Relaxed structures: GeSi2

Films of GeSi2 with (001) faces were cut to different thicknesses. Hydrogen caps every broken bond. Indices refer to the conventional cell of the ordered crystal (C2/m). On the hexagonal axes of the simpler crystal in which Si and Ge aren't told apart, (001) is of the type {10-11}. The in-plane lattice was held at the bulk's, and all atoms relaxed.

The (001) surface of GeSi2 (C2/m), 4.5 Å film, hydrogen-capped, relaxed in PBE (GPAW):
12
Lattice="3.9205 0 0 -1.9603 7.3063 0 0 0 19.7067" pbc="T T F"
H 0 2.965 6.535
H 1.96 0.215 7.934
Ge 0 2.689 8.074
H 0 5.755 8.095
Si 1.96 1.5 8.693
Si 0 4.775 9.223
Si 1.96 5.114 10.483
Si 1.96 1.083 11.014
H 1.96 4.135 11.612
Ge 1.96 7.2 11.633
H 1.96 2.368 11.773
H 1.96 6.924 13.172

The (001) surface of GeSi2 (C2/m), 13.5 Å film, hydrogen-capped, relaxed in PBE (GPAW):
24
Lattice="3.9205 0 0 -1.9603 7.3063 0 0 0 28.7197" pbc="T T F"
H 0 3.009 6.54
H 1.96 0.244 7.889
Ge 0 2.718 8.078
H 0 5.808 8.138
Si 1.96 1.513 8.678
Si 0 4.8 9.243
Si 1.96 5.049 10.535
Si 1.96 1.128 11.009
Ge 1.96 7.192 11.669
Ge 1.96 3.272 12.172
Si 0 3.473 13.576
Si 1.96 6.855 14.072
Si 0 5.618 14.648
Si 0 1.694 15.143
Ge 1.96 1.894 16.547
Ge 0 5.28 17.051
Si 1.96 4.038 17.711
Si 1.96 0.117 18.184
Si 0 0.367 19.477
Si 1.96 3.653 20.042
Ge 0 2.449 20.642
H 1.96 6.665 20.582
H 1.96 4.922 20.831
H 0 2.158 22.18

The (001) surface of GeSi2 (C2/m), 22.5 Å film, hydrogen-capped, relaxed in PBE (GPAW):
36
Lattice="3.9205 0 0 -1.9603 7.3063 0 0 0 37.7326" pbc="T T F"
H 0 3.018 6.543
H 1.96 0.252 7.895
Ge 0 2.726 8.081
H 0 5.817 8.146
Si 1.96 1.522 8.682
Si 0 4.806 9.249
Si 1.96 5.055 10.542
Si 1.96 1.137 11.013
Ge 1.96 7.2 11.67
Ge 1.96 3.28 12.181
Si 0 3.478 13.586
Si 1.96 6.859 14.072
Si 0 5.626 14.653
Si 0 1.693 15.148
Ge 1.96 1.892 16.551
Ge 0 5.291 17.058
Si 1.96 4.037 17.699
Si 1.96 0.129 18.206
Si 0 0.314 19.526
Si 1.96 3.712 20.033
Ge 0 2.459 20.674
Ge 1.96 5.857 21.181
Si 0 6.057 22.585
Si 0 2.123 23.08
Si 1.96 0.89 23.661
Si 0 4.271 24.147
Ge 1.96 4.469 25.552
Ge 1.96 0.549 26.062
Si 1.96 6.612 26.72
Si 1.96 2.694 27.191
Si 0 2.943 28.483
Si 1.96 6.227 29.05
H 0 1.932 29.586
Ge 0 5.023 29.652
H 0 0.191 29.837
H 0 4.731 31.189
